Relaxed structures: Hf2NbCr2N5

Biaxial strain was applied to Hf2NbCr2N5 in the (0001) plane. Positive strain is tensile. The atoms and the rest of the lattice relaxed, so that the only stress is the imposed one.

Hf2NbCr2N5 (R3m), -1% biaxial strain in the (0001) plane, spin-polarized, relaxed in LDA (VASP):
{"group": "R3m", "cell": {"a": 3.036, "c": 36.332}, "sites": [["Cr", "3a", 0, 0, 0.6029], ["Cr", "3a", 0, 0, 0.9983], ["Hf", "3a", 0, 0, 0.2065], ["Hf", "3a", 0, 0, 0.7989], ["N", "3a", 0, 0, 0.0962], ["N", "3a", 0, 0, 0.3006], ["N", "3a", 0, 0, 0.5027], ["N", "3a", 0, 0, 0.6919], ["N", "3a", 0, 0, 0.9083], ["Nb", "3a", 0, 0, 0.3938]]}

Hf2NbCr2N5 (R3m), -2% biaxial strain in the (0001) plane, spin-polarized, relaxed in LDA (VASP):
{"group": "R3m", "cell": {"a": 3.005, "c": 36.695}, "sites": [["Cr", "3a", 0, 0, 0.6029], ["Cr", "3a", 0, 0, 0.9981], ["Hf", "3a", 0, 0, 0.2064], ["Hf", "3a", 0, 0, 0.799], ["N", "3a", 0, 0, 0.0962], ["N", "3a", 0, 0, 0.3006], ["N", "3a", 0, 0, 0.5028], ["N", "3a", 0, 0, 0.6918], ["N", "3a", 0, 0, 0.9085], ["Nb", "3a", 0, 0, 0.3939]]}

Hf2NbCr2N5 (R3m), -3% biaxial strain in the (0001) plane, spin-polarized, relaxed in LDA (VASP):
{"group": "R3m", "cell": {"a": 2.974, "c": 37.077}, "sites": [["Cr", "3a", 0, 0, 0.0023], ["Cr", "3a", 0, 0, 0.3971], ["Hf", "3a", 0, 0, 0.2008], ["Hf", "3a", 0, 0, 0.7938], ["N", "3a", 0, 0, 0.0914], ["N", "3a", 0, 0, 0.3083], ["N", "3a", 0, 0, 0.4972], ["N", "3a", 0, 0, 0.6994], ["N", "3a", 0, 0, 0.9037], ["Nb", "3a", 0, 0, 0.606]]}

Hf2NbCr2N5 (R3m), -3% biaxial strain in the (0001) plane, other dimensions held, spin-polarized, relaxed in LDA (VASP):
{"group": "R3m", "cell": {"a": 2.974, "c": 35.977}, "sites": [["Cr", "3a", 0, 0, 0.0024], ["Cr", "3a", 0, 0, 0.3964], ["Hf", "3a", 0, 0, 0.201], ["Hf", "3a", 0, 0, 0.7934], ["N", "3a", 0, 0, 0.0909], ["N", "3a", 0, 0, 0.3088], ["N", "3a", 0, 0, 0.497], ["N", "3a", 0, 0, 0.6994], ["N", "3a", 0, 0, 0.9042], ["Nb", "3a", 0, 0, 0.6065]]}
